Relaxed structures from a DFT study of Co on Al's site in AlN (P63mc)

They can include metastable forms and reference structures, such as a clean host or a free molecule. Learned potentials proposed many of the starting structures, and made any amorphous part.

A periodic cell (Al31CoN32, atomic moments summing to 3.6 μB), relaxed in r2SCAN:
64
Lattice="7.7677 2.6908 -4.9791 -1.5535 8.0724 -4.9791 7.7677 2.6908 4.9791" pbc="T T T"
N 7.767 9.864 -8.057
N 4.657 9.862 -8.048
Al 3.104 8.965 -7.459
Al 6.215 8.968 -7.462
N 4.661 6.282 -5.561
N 7.786 6.327 -5.594
N 3.118 8.97 -5.56
N 6.215 8.97 -5.564
N 9.325 8.976 -5.566
N 10.869 11.655 -5.561
Al 4.637 4.494 -4.964
Co 7.761 4.482 -4.977
Al -0.001 7.18 -4.976
Al 3.106 7.178 -4.973
Al 6.217 7.175 -4.976
Al 9.332 7.187 -4.967
Al 4.665 9.865 -4.967
Al 7.769 9.865 -4.977
Al 10.875 9.866 -4.97
Al 12.425 12.539 -4.966
N 1.556 4.487 -3.078
N 4.655 4.485 -3.067
N 10.872 4.485 -3.067
N 3.107 7.177 -3.073
N 6.21 7.178 -3.078
N 9.317 7.173 -3.069
N 12.426 7.175 -3.066
N 4.66 9.868 -3.067
N 7.767 9.861 -3.079
N 10.873 9.865 -3.071
N 13.975 9.869 -3.08
N 7.751 4.474 -3.017
Al 3.103 3.587 -2.481
Al 6.195 3.576 -2.467
Al 9.321 3.579 -2.483
Al 1.555 6.278 -2.485
Al 4.661 6.28 -2.482
Al 7.76 6.281 -2.486
Al 10.872 6.278 -2.478
Al 3.107 8.969 -2.481
Al 6.215 8.97 -2.485
Al 9.321 8.968 -2.484
Al 12.428 8.97 -2.482
N 1.608 0.892 -0.609
N 3.109 3.59 -0.581
N 6.207 3.584 -0.57
N 9.321 3.586 -0.583
N 4.66 6.278 -0.583
N 7.764 6.282 -0.585
N 10.862 6.277 -0.581
N 13.924 6.25 -0.576
N 6.216 8.972 -0.585
N 9.321 8.972 -0.585
Al 3.125 1.801 0.015
Al 4.659 4.488 0.013
Al 7.765 4.485 -0.001
Al 10.871 4.484 0.006
Al 6.211 7.178 0.001
Al 9.314 7.18 0.003
N 7.764 4.484 1.903
N 10.877 4.487 1.905
Al 6.214 3.589 2.501
Al 9.322 3.585 2.478
Al 7.766 6.281 2.475

A periodic cell (Al31CoN32, charge +2), relaxed in r2SCAN:
64
Lattice="7.7677 2.6908 -4.9791 -1.5535 8.0724 -4.9791 7.7677 2.6908 4.9791" pbc="T T T"
N 4.659 9.855 -8.043
N 7.761 9.861 -8.049
Al 6.215 8.959 -7.451
N 4.648 6.284 -5.564
N 3.085 8.972 -5.56
N 6.22 8.95 -5.553
N 9.308 8.957 -5.56
N 10.878 11.678 -5.561
N 7.772 6.198 -5.536
Co 7.763 4.488 -4.974
Al 3.094 7.183 -4.961
Al 4.658 9.86 -4.978
Al 7.762 9.866 -4.971
Al 10.874 9.867 -4.969
Al 4.637 4.523 -4.947
Al 6.166 7.174 -4.947
Al 9.37 7.183 -4.944
Al 12.445 12.511 -4.944
N 7.764 4.486 -3.165
N 1.545 4.48 -3.069
N 4.655 4.489 -3.068
N 10.875 4.492 -3.069
N 3.102 7.177 -3.063
N 6.206 7.176 -3.069
N 9.328 7.183 -3.064
N 12.436 7.172 -3.062
N 4.66 9.876 -3.068
N 7.761 9.877 -3.061
N 10.872 9.868 -3.074
N 13.989 9.86 -3.064
Al 3.102 3.588 -2.483
Al 6.171 3.561 -2.492
Al 9.362 3.563 -2.492
Al 1.554 6.274 -2.483
Al 4.652 6.283 -2.468
Al 7.769 6.328 -2.493
Al 10.882 6.282 -2.473
Al 3.111 8.969 -2.485
Al 6.21 8.972 -2.483
Al 9.322 8.984 -2.481
Al 12.423 8.972 -2.487
Al 10.863 11.652 -2.482
N 1.475 0.941 -0.558
N 3.118 3.594 -0.583
N 6.227 3.584 -0.605
N 9.319 3.589 -0.605
N 4.659 6.278 -0.572
N 7.776 6.266 -0.606
N 10.892 6.282 -0.574
N 14.053 6.313 -0.558
N 6.213 8.957 -0.584
N 9.308 8.987 -0.58
Al 3.13 1.833 0.031
Al 4.673 4.49 0.005
Al 7.772 4.48 -0.012
Al 10.873 4.489 0.008
Al 6.215 7.161 0.003
Al 9.323 7.18 -0.001
Al 7.745 9.825 0.031
N 7.765 4.485 1.879
N 10.862 4.483 1.918
Al 6.229 3.596 2.447
Al 9.303 3.598 2.446
Al 7.768 6.261 2.444

A periodic cell (Al31CoN32, charge +2, atomic moments summing to 1.8 μB), relaxed in r2SCAN:
64
Lattice="7.7677 2.6908 -4.9791 -1.5535 8.0724 -4.9791 7.7677 2.6908 4.9791" pbc="T T T"
N 4.658 9.858 -8.057
N 7.767 9.859 -8.055
Al 3.101 8.96 -7.459
Al 6.214 8.964 -7.458
N 4.65 6.287 -5.565
N 3.116 8.97 -5.56
N 6.219 8.96 -5.56
N 9.304 8.956 -5.562
N 10.874 11.679 -5.56
N 7.717 6.225 -5.549
Co 7.789 4.46 -5.014
Al 3.099 7.183 -4.963
Al 9.352 7.176 -4.951
Al 4.668 9.869 -4.979
Al 7.761 9.866 -4.972
Al 10.869 9.868 -4.965
Al 12.443 12.525 -4.956
Al 4.605 4.53 -4.937
Al 6.157 7.193 -4.941
N 7.77 4.481 -3.166
N 1.546 4.477 -3.069
N 4.653 4.494 -3.057
N 10.879 4.49 -3.068
N 3.099 7.179 -3.063
N 6.202 7.178 -3.062
N 9.326 7.181 -3.074
N 12.437 7.172 -3.059
N 4.663 9.877 -3.067
N 7.766 9.874 -3.062
N 10.873 9.867 -3.073
N 13.987 9.86 -3.066
Al 3.1 3.584 -2.477
Al 6.168 3.556 -2.493
Al 9.363 3.56 -2.494
Al 1.555 6.27 -2.484
Al 4.647 6.288 -2.463
Al 7.769 6.332 -2.498
Al 10.877 6.282 -2.474
Al 3.114 8.971 -2.482
Al 6.214 8.976 -2.48
Al 9.326 8.979 -2.48
Al 12.421 8.974 -2.486
N 3.11 3.593 -0.58
N 6.221 3.594 -0.605
N 9.315 3.59 -0.605
N 4.652 6.282 -0.57
N 7.764 6.267 -0.608
N 10.878 6.279 -0.576
N 13.983 6.35 -0.556
N 6.212 8.964 -0.583
N 9.325 8.968 -0.581
N 1.571 0.899 -0.525
Al 3.165 1.825 0.029
Al 4.665 4.495 0.008
Al 7.768 4.484 -0.006
Al 10.869 4.489 0.01
Al 6.207 7.167 0.002
Al 9.316 7.171 -0.002
Al 7.767 9.807 0.022
N 7.775 4.478 1.894
N 10.864 4.481 1.921
Al 6.227 3.595 2.446
Al 7.765 6.263 2.44
Al 9.318 3.586 2.469

A periodic cell (Al31CoN32, charge +2, atomic moments summing to 3.6 μB), relaxed in r2SCAN:
64
Lattice="7.7677 2.6908 -4.9791 -1.5535 8.0724 -4.9791 7.7677 2.6908 4.9791" pbc="T T T"
N 4.658 9.857 -8.05
N 7.765 9.859 -8.052
Al 6.214 8.964 -7.456
N 4.655 6.281 -5.567
N 3.104 8.971 -5.56
N 6.215 8.968 -5.556
N 9.315 8.97 -5.563
N 10.87 11.665 -5.562
N 7.769 6.272 -5.531
Al 4.625 4.513 -4.962
Co 7.768 4.483 -4.965
Al 3.099 7.179 -4.97
Al 6.171 7.191 -4.961
Al 9.361 7.197 -4.958
Al 4.66 9.865 -4.978
Al 7.766 9.865 -4.976
Al 10.871 9.868 -4.971
Al 12.429 12.51 -4.958
N 1.543 4.479 -3.065
N 4.653 4.489 -3.076
N 7.769 4.483 -3.117
N 10.879 4.49 -3.073
N 3.106 7.176 -3.072
N 6.206 7.18 -3.075
N 9.327 7.181 -3.071
N 12.435 7.173 -3.066
N 4.66 9.877 -3.065
N 7.765 9.875 -3.062
N 10.875 9.866 -3.075
N 13.987 9.862 -3.065
Al 3.1 3.587 -2.485
Al 6.156 3.555 -2.488
Al 9.378 3.554 -2.485
Al 1.56 6.276 -2.483
Al 4.652 6.282 -2.476
Al 7.766 6.344 -2.489
Al 10.879 6.28 -2.477
Al 3.111 8.964 -2.482
Al 6.211 8.975 -2.485
Al 9.329 8.981 -2.481
Al 12.423 8.972 -2.487
Al 10.867 11.647 -2.481
N 3.112 3.591 -0.586
N 6.222 3.592 -0.599
N 9.313 3.591 -0.597
N 4.657 6.28 -0.578
N 7.768 6.269 -0.599
N 10.875 6.277 -0.577
N 13.988 6.28 -0.551
N 6.213 8.962 -0.585
N 9.317 8.969 -0.582
N 1.544 0.901 -0.549
Al 3.143 1.821 0.021
Al 4.663 4.494 0.001
Al 7.768 4.484 0.002
Al 10.874 4.486 0.004
Al 6.207 7.167 0.001
Al 9.322 7.175 0.001
Al 7.761 9.82 0.021
N 7.765 4.485 1.904
N 10.866 4.482 1.917
Al 6.217 3.593 2.459
Al 9.314 3.591 2.455
Al 7.765 6.272 2.46

A periodic cell (Al31CoN32, charge -2, atomic moments summing to 1.9 μB), relaxed in r2SCAN:
64
Lattice="7.7677 2.6908 -4.9791 -1.5535 8.0724 -4.9791 7.7677 2.6908 4.9791" pbc="T T T"
N 4.654 9.865 -8.05
N 7.774 9.857 -8.046
Al 3.104 8.976 -7.455
Al 6.211 8.975 -7.457
N 4.647 6.285 -5.564
N 7.755 6.45 -5.631
N 3.127 8.973 -5.559
N 6.199 8.99 -5.564
N 9.341 8.977 -5.561
N 10.876 11.637 -5.562
Al 4.676 4.481 -4.976
Al 0.006 7.181 -4.975
Al 3.1 7.18 -4.978
Al 6.224 7.163 -4.977
Al 9.295 7.153 -4.976
Al 4.659 9.874 -4.968
Al 7.771 9.852 -4.979
Al 10.874 9.864 -4.968
Al 12.424 12.581 -4.977
Co 7.825 4.457 -4.945
N 1.56 4.487 -3.084
N 4.649 4.487 -3.068
N 10.884 4.483 -3.064
N 3.106 7.176 -3.075
N 6.206 7.184 -3.068
N 9.319 7.18 -3.07
N 12.41 7.189 -3.086
N 4.661 9.86 -3.079
N 7.766 9.851 -3.087
N 10.869 9.87 -3.067
N 13.959 9.876 -3.089
N 7.765 4.482 -2.829
Al -0.008 3.591 -2.474
Al 3.103 3.588 -2.485
Al 6.222 3.597 -2.484
Al 9.31 3.593 -2.48
Al 1.555 6.269 -2.475
Al 4.665 6.275 -2.488
Al 7.763 6.262 -2.49
Al 10.869 6.278 -2.478
Al 3.112 8.972 -2.478
Al 6.213 8.973 -2.485
Al 9.316 8.966 -2.479
Al 12.426 8.971 -2.478
N 1.705 0.805 -0.649
N 3.105 3.588 -0.588
N 6.182 3.582 -0.562
N 9.346 3.571 -0.56
N 13.839 6.208 -0.641
N 4.657 6.28 -0.589
N 7.757 6.308 -0.564
N 10.851 6.278 -0.585
N 9.331 8.949 -0.583
N 6.211 8.972 -0.587
Al 3.093 1.787 0.006
Al 4.647 4.485 0.005
Al 7.764 4.486 -0.045
Al 10.885 4.485 0.001
Al 6.207 7.186 0.003
Al 9.315 7.171 0.007
N 7.765 4.487 1.878
N 10.886 4.495 1.892
Al 6.209 3.595 2.508
Al 9.324 3.586 2.493

A periodic cell (Al31CoN32, charge -4), relaxed in r2SCAN:
64
Lattice="7.7677 2.6908 -4.9791 -1.5535 8.0724 -4.9791 7.7677 2.6908 4.9791" pbc="T T T"
N 4.629 9.84 -8.02
N 7.793 9.758 -7.955
Al 3.055 8.979 -7.43
Al 6.199 8.952 -7.446
N 4.612 6.295 -5.554
N 7.723 6.4 -5.633
N 6.157 8.972 -5.565
N 9.363 8.921 -5.541
N 3.051 8.987 -5.53
N 10.927 11.63 -5.541
Al 7.772 9.829 -5.065
Al 3.045 7.2 -4.964
Al 6.212 7.153 -4.988
Al 4.608 9.858 -4.965
Al 10.872 9.856 -4.955
Al 12.494 12.64 -4.951
Al 9.273 7.055 -4.949
Al -0.142 7.37 -4.905
Co 8.198 4.234 -4.625
N 7.756 9.817 -3.184
N 1.559 4.452 -3.082
N 4.63 4.482 -3.082
N 3.11 7.163 -3.056
N 6.192 7.187 -3.082
N 12.406 7.2 -3.083
N 4.682 9.862 -3.082
N 13.94 9.857 -3.084
N 10.972 4.499 -2.976
N 9.32 7.201 -3.04
N 10.848 9.87 -3.05
Al 9.28 3.6 -2.657
N 7.673 4.529 -2.682
Al 3.094 3.554 -2.496
Al 6.181 3.572 -2.484
Al 4.668 6.263 -2.485
Al 7.756 6.299 -2.484
Al 10.873 6.283 -2.467
Al 6.226 8.981 -2.495
Al 12.403 8.972 -2.469
Al 1.57 6.222 -2.447
Al 3.155 8.967 -2.447
Al 9.277 8.994 -2.449
N 1.716 0.793 -0.94
N 13.841 6.238 -0.653
N 3.11 3.59 -0.607
N 6.14 3.554 -0.564
N 9.356 3.556 -0.621
N 4.66 6.268 -0.584
N 7.75 6.343 -0.564
N 10.834 6.309 -0.586
N 6.203 8.95 -0.606
N 9.269 8.993 -0.551
Al 7.752 4.482 -0.184
Al 10.899 4.482 -0.086
Al 4.63 4.469 0.01
Al 6.203 7.193 0.01
Al 9.293 7.209 0.014
Al 12.436 7.172 -0.009
Al 2.861 1.803 0.073
N 7.733 4.494 1.766
N 10.902 4.501 1.795
Al 9.305 3.585 2.288
Al 6.229 3.604 2.507
Al 7.751 6.242 2.506

A periodic cell (Al31CoN32, charge -3, atomic moments summing to 1.3 μB), relaxed in r2SCAN:
64
Lattice="7.7677 2.6908 -4.9791 -1.5535 8.0724 -4.9791 7.7677 2.6908 4.9791" pbc="T T T"
N 7.787 9.821 -8.008
N 4.643 9.859 -8.031
Al 6.207 8.972 -7.453
Al 3.081 8.984 -7.439
N 4.623 6.299 -5.557
N 7.72 6.395 -5.62
N 6.18 8.986 -5.567
N 9.349 8.932 -5.548
N 3.085 8.994 -5.539
N 10.91 11.638 -5.547
Al 9.281 7.063 -4.953
Al 3.066 7.201 -4.968
Al 6.212 7.169 -4.988
Al 7.777 9.841 -5.026
Al 4.633 9.872 -4.964
Al 10.87 9.858 -4.963
Al 12.476 12.63 -4.962
Al -0.071 7.253 -4.948
Co 8.167 4.317 -4.72
N 1.553 4.471 -3.079
N 4.642 4.491 -3.083
N 3.108 7.171 -3.063
N 6.2 7.189 -3.079
N 12.412 7.199 -3.081
N 7.762 9.836 -3.142
N 4.675 9.869 -3.077
N 10.858 9.877 -3.057
N 13.951 9.873 -3.083
N 10.938 4.49 -3.015
N 9.321 7.199 -3.044
N 7.701 4.52 -2.766
Al 9.289 3.616 -2.582
Al -0.016 3.571 -2.465
Al 3.102 3.579 -2.498
Al 6.192 3.585 -2.477
Al 1.562 6.249 -2.458
Al 4.666 6.274 -2.488
Al 7.763 6.297 -2.477
Al 10.871 6.283 -2.474
Al 3.141 8.969 -2.457
Al 6.22 8.979 -2.494
Al 9.298 8.986 -2.462
Al 12.413 8.978 -2.472
N 1.763 0.762 -0.811
N 3.129 3.609 -0.613
N 6.171 3.576 -0.56
N 9.352 3.566 -0.601
N 13.859 6.245 -0.638
N 4.662 6.279 -0.586
N 7.754 6.321 -0.56
N 10.845 6.294 -0.586
N 6.204 8.952 -0.603
N 9.298 8.968 -0.563
Al 7.766 4.484 -0.097
Al 2.973 1.829 0.044
Al 4.648 4.487 0.009
Al 10.897 4.483 -0.046
Al 6.205 7.188 0.009
Al 9.305 7.189 0.013
Al 12.438 7.176 -0.01
N 7.759 4.489 1.833
N 10.894 4.502 1.839
Al 9.324 3.581 2.389
Al 6.224 3.606 2.519

A periodic cell (Al31CoN32, charge -1, atomic moments summing to 2.7 μB), relaxed in r2SCAN:
64
Lattice="7.7677 2.6908 -4.9791 -1.5535 8.0724 -4.9791 7.7677 2.6908 4.9791" pbc="T T T"
N 4.658 9.866 -8.053
N 7.77 9.864 -8.051
Al 3.108 8.971 -7.462
Al 6.213 8.974 -7.462
N 4.658 6.279 -5.561
N 7.763 6.389 -5.598
N 3.124 8.967 -5.565
N 6.207 8.987 -5.566
N 9.331 8.981 -5.566
N 10.869 11.645 -5.565
Al 0.007 7.177 -4.978
Al 3.105 7.176 -4.977
Al 6.217 7.184 -4.977
Al 9.312 7.179 -4.978
Al 4.659 9.872 -4.97
Al 7.769 9.864 -4.975
Al 10.875 9.866 -4.971
Al 12.42 12.561 -4.978
Co 7.766 4.485 -4.95
N 1.558 4.487 -3.078
N 4.656 4.485 -3.071
N 10.878 4.483 -3.072
N 3.107 7.175 -3.076
N 6.211 7.178 -3.071
N 9.319 7.177 -3.074
N 12.417 7.182 -3.079
N 4.661 9.86 -3.078
N 7.767 9.856 -3.081
N 10.873 9.867 -3.07
N 13.97 9.873 -3.079
N 7.767 4.484 -2.929
Al -0.003 3.591 -2.477
Al 3.106 3.587 -2.484
Al 6.217 3.59 -2.476
Al 9.318 3.589 -2.476
Al 1.554 6.276 -2.484
Al 4.663 6.277 -2.487
Al 7.766 6.274 -2.477
Al 10.87 6.276 -2.483
Al 3.109 8.969 -2.484
Al 6.214 8.97 -2.484
Al 9.319 8.966 -2.483
Al 12.429 8.968 -2.48
N 1.65 0.841 -0.62
N 3.105 3.588 -0.584
N 6.197 3.586 -0.568
N 9.331 3.581 -0.569
N 13.883 6.225 -0.619
N 4.659 6.279 -0.586
N 7.76 6.293 -0.568
N 10.855 6.275 -0.587
N 6.213 8.97 -0.584
N 9.331 8.955 -0.586
Al 3.109 1.786 0.001
Al 4.652 4.486 0.007
Al 7.764 4.486 -0.009
Al 10.877 4.483 0.004
Al 6.209 7.181 0.007
Al 9.315 7.173 0.008
Al 12.422 7.167 0.002
N 7.766 4.485 1.899
N 10.882 4.49 1.898
Al 6.21 3.587 2.502
Al 9.324 3.585 2.5

A periodic cell (Al31CoN32, charge +1, atomic moments summing to 0.9 μB), relaxed in r2SCAN:
64
Lattice="7.7677 2.6908 -4.9791 -1.5535 8.0724 -4.9791 7.7677 2.6908 4.9791" pbc="T T T"
N 4.661 9.863 -8.048
N 7.766 9.856 -8.049
Al 3.104 8.964 -7.461
Al 6.215 8.963 -7.456
N 4.645 6.287 -5.564
N 3.112 8.972 -5.56
N 6.215 8.964 -5.558
N 9.312 8.959 -5.56
N 10.877 11.671 -5.56
N 7.735 6.258 -5.54
Al 4.628 4.518 -4.955
Co 7.786 4.47 -5.007
Al 0.003 7.143 -4.956
Al 3.097 7.181 -4.969
Al 6.17 7.183 -4.955
Al 9.345 7.174 -4.952
Al 4.663 9.87 -4.975
Al 7.764 9.867 -4.976
Al 10.873 9.866 -4.968
Al 12.439 12.536 -4.953
N 1.542 4.477 -3.064
N 4.649 4.492 -3.068
N 7.77 4.483 -3.134
N 10.883 4.49 -3.069
N 3.1 7.179 -3.068
N 6.202 7.181 -3.068
N 9.323 7.175 -3.068
N 12.432 7.177 -3.072
N 4.661 9.88 -3.065
N 7.767 9.87 -3.07
N 10.871 9.868 -3.073
N 13.983 9.862 -3.071
Al 3.101 3.583 -2.481
Al 6.184 3.575 -2.498
Al 9.351 3.57 -2.504
Al 1.553 6.273 -2.48
Al 4.65 6.284 -2.473
Al 7.762 6.309 -2.497
Al 10.88 6.28 -2.477
Al 3.112 8.971 -2.481
Al 6.214 8.977 -2.481
Al 9.323 8.974 -2.482
Al 12.422 8.972 -2.485
N 1.579 0.884 -0.559
N 3.108 3.585 -0.582
N 6.222 3.593 -0.6
N 9.315 3.59 -0.605
N 4.656 6.281 -0.579
N 7.766 6.268 -0.599
N 10.877 6.28 -0.579
N 13.977 6.316 -0.561
N 6.216 8.97 -0.582
N 9.32 8.964 -0.581
Al 3.137 1.807 0.023
Al 4.662 4.491 0.001
Al 7.77 4.483 0.004
Al 10.871 4.487 0.003
Al 6.209 7.171 0.002
Al 9.318 7.171 0.004
N 7.772 4.481 1.908
N 10.871 4.483 1.908
Al 6.217 3.6 2.475
Al 9.325 3.585 2.481
Al 7.758 6.269 2.475

A periodic cell (Al31CoN32, charge +1, atomic moments summing to 2.7 μB), relaxed in r2SCAN:
64
Lattice="7.7677 2.6908 -4.9791 -1.5535 8.0724 -4.9791 7.7677 2.6908 4.9791" pbc="T T T"
N 4.661 9.858 -8.058
N 7.765 9.863 -8.053
Al 3.103 8.963 -7.462
Al 6.215 8.963 -7.459
N 4.657 6.281 -5.561
N 3.117 8.97 -5.564
N 6.215 8.968 -5.561
N 9.313 8.969 -5.563
N 10.867 11.661 -5.564
N 7.753 6.286 -5.535
Al 4.624 4.503 -4.958
Co 7.778 4.461 -4.998
Al 3.101 7.179 -4.971
Al 6.182 7.189 -4.952
Al 9.341 7.187 -4.958
Al 4.665 9.87 -4.979
Al 7.764 9.868 -4.974
Al 10.869 9.867 -4.97
Al 12.424 12.535 -4.971
N 1.544 4.48 -3.068
N 4.651 4.491 -3.067
N 7.776 4.504 -3.108
N 10.883 4.492 -3.072
N 3.102 7.175 -3.072
N 6.204 7.18 -3.064
N 9.33 7.189 -3.072
N 12.436 7.172 -3.067
N 4.66 9.871 -3.075
N 7.765 9.871 -3.067
N 10.878 9.867 -3.073
N 13.988 9.859 -3.065
Al 3.099 3.584 -2.481
Al 6.178 3.565 -2.502
Al 9.358 3.572 -2.496
Al 1.554 6.275 -2.482
Al 4.652 6.283 -2.472
Al 7.774 6.327 -2.495
Al 10.877 6.283 -2.477
Al 3.111 8.967 -2.484
Al 6.211 8.974 -2.481
Al 9.328 8.98 -2.48
Al 12.426 8.97 -2.482
N 3.11 3.595 -0.582
N 6.224 3.594 -0.605
N 9.31 3.592 -0.601
N 4.656 6.28 -0.575
N 7.763 6.271 -0.598
N 10.864 6.278 -0.58
N 13.943 6.28 -0.572
N 6.208 8.962 -0.582
N 9.32 8.967 -0.582
N 1.593 0.882 -0.549
Al 3.145 1.816 0.019
Al 4.665 4.491 0.004
Al 7.767 4.487 0.008
Al 10.87 4.487 0.003
Al 6.208 7.169 0.005
Al 9.314 7.174 0.002
Al 7.762 9.829 0.015
N 7.768 4.478 1.911
N 10.866 4.48 1.913
Al 6.215 3.583 2.482
Al 9.319 3.584 2.486
Al 7.768 6.267 2.479

A periodic cell (Al31CoN32, charge +1, atomic moments summing to 4.4 μB), relaxed in r2SCAN:
64
Lattice="7.7677 2.6908 -4.9791 -1.5535 8.0724 -4.9791 7.7677 2.6908 4.9791" pbc="T T T"
N 7.764 9.866 -8.052
N 4.66 9.865 -8.05
Al 3.102 8.965 -7.462
Al 6.214 8.967 -7.457
N 4.657 6.279 -5.565
N 7.768 6.281 -5.559
N 3.105 8.969 -5.561
N 6.214 8.968 -5.558
N 9.317 8.968 -5.561
N 10.874 11.663 -5.561
Al 4.642 4.502 -4.964
Co 7.767 4.485 -4.97
Al 3.102 7.178 -4.969
Al 6.189 7.182 -4.964
Al 9.344 7.184 -4.963
Al 4.659 9.865 -4.974
Al 7.766 9.864 -4.972
Al 10.873 9.867 -4.972
Al 12.432 12.532 -4.963
N 1.548 4.483 -3.07
N 4.658 4.487 -3.072
N 7.766 4.487 -3.075
N 10.873 4.487 -3.073
N 3.104 7.176 -3.07
N 6.21 7.176 -3.073
N 9.321 7.178 -3.071
N 12.428 7.175 -3.068
N 4.658 9.87 -3.07
N 7.763 9.87 -3.067
N 10.873 9.868 -3.073
N 13.982 9.865 -3.068
Al 3.103 3.587 -2.485
Al 6.189 3.574 -2.48
Al 9.346 3.573 -2.479
Al 1.555 6.277 -2.483
Al 4.656 6.281 -2.478
Al 7.767 6.309 -2.48
Al 10.875 6.279 -2.478
Al 3.108 8.967 -2.483
Al 6.211 8.971 -2.485
Al 9.322 8.976 -2.482
Al 12.424 8.971 -2.486
N 1.554 0.896 -0.581
N 3.11 3.589 -0.585
N 6.215 3.587 -0.588
N 9.322 3.586 -0.586
N 4.659 6.278 -0.58
N 7.768 6.278 -0.587
N 10.877 6.277 -0.579
N 13.979 6.275 -0.581
N 6.213 8.965 -0.585
N 9.319 8.97 -0.581
Al 3.125 1.81 0.015
Al 4.662 4.489 0.006
Al 7.768 4.484 -0.005
Al 10.875 4.486 0.007
Al 6.211 7.171 0.007
Al 9.321 7.175 0.005
Al 7.761 9.841 0.015
N 7.764 4.486 1.895
N 10.869 4.484 1.912
Al 6.217 3.591 2.468
Al 9.313 3.591 2.468
Al 7.766 6.272 2.469

A periodic cell (Al31CoN32, charge -2, atomic moments summing to 2 μB), relaxed in r2SCAN:
64
Lattice="7.7677 2.6908 -4.9791 -1.5535 8.0724 -4.9791 7.7677 2.6908 4.9791" pbc="T T T"
N 4.622 9.846 -8.046
N 7.747 9.835 -8.046
Al 6.18 8.958 -7.46
Al 3.073 8.957 -7.444
N 4.618 6.268 -5.558
N 7.705 6.444 -5.644
N 9.315 8.942 -5.555
N 6.166 8.98 -5.566
N 10.855 11.619 -5.558
N 3.085 8.96 -5.547
Al 9.267 7.092 -4.964
Al 3.066 7.166 -4.973
Al 6.18 7.172 -4.981
Al 7.749 9.828 -4.981
Al 10.847 9.84 -4.967
Al 4.621 9.858 -4.959
Al 12.401 12.564 -4.974
Co 7.947 4.568 -4.887
N 1.536 4.465 -3.086
N 4.628 4.468 -3.071
N 3.081 7.155 -3.07
N 6.183 7.162 -3.072
N 9.298 7.162 -3.055
N 12.393 7.168 -3.072
N 4.64 9.842 -3.068
N 7.742 9.825 -3.092
N 10.843 9.853 -3.064
N 13.932 9.86 -3.09
N 10.864 4.462 -3.048
N 7.728 4.455 -2.837
Al 3.08 3.569 -2.484
Al 6.185 3.569 -2.47
Al 9.284 3.575 -2.484
Al 1.531 6.245 -2.469
Al 7.744 6.241 -2.488
Al 4.639 6.255 -2.487
Al 10.847 6.257 -2.473
Al 9.292 8.946 -2.479
Al 3.089 8.95 -2.474
Al 6.192 8.951 -2.481
Al 12.398 8.955 -2.476
N 1.676 0.757 -0.667
N 9.322 3.549 -0.563
N 3.096 3.578 -0.595
N 6.162 3.564 -0.558
N 13.855 6.207 -0.613
N 4.633 6.257 -0.586
N 7.734 6.283 -0.563
N 10.835 6.256 -0.581
N 6.186 8.946 -0.582
N 9.307 8.925 -0.583
Al 3.019 1.783 0.019
Al 4.627 4.465 0.015
Al 7.743 4.462 -0.037
Al 10.862 4.461 0
Al 9.294 7.148 0.006
Al 12.419 7.148 0.002
Al 6.18 7.162 0.002
Al 7.751 9.838 0.003
N 7.744 4.467 1.881
N 10.86 4.476 1.89
Al 6.196 3.576 2.53
Al 9.3 3.56 2.486
Al 7.733 6.265 2.492
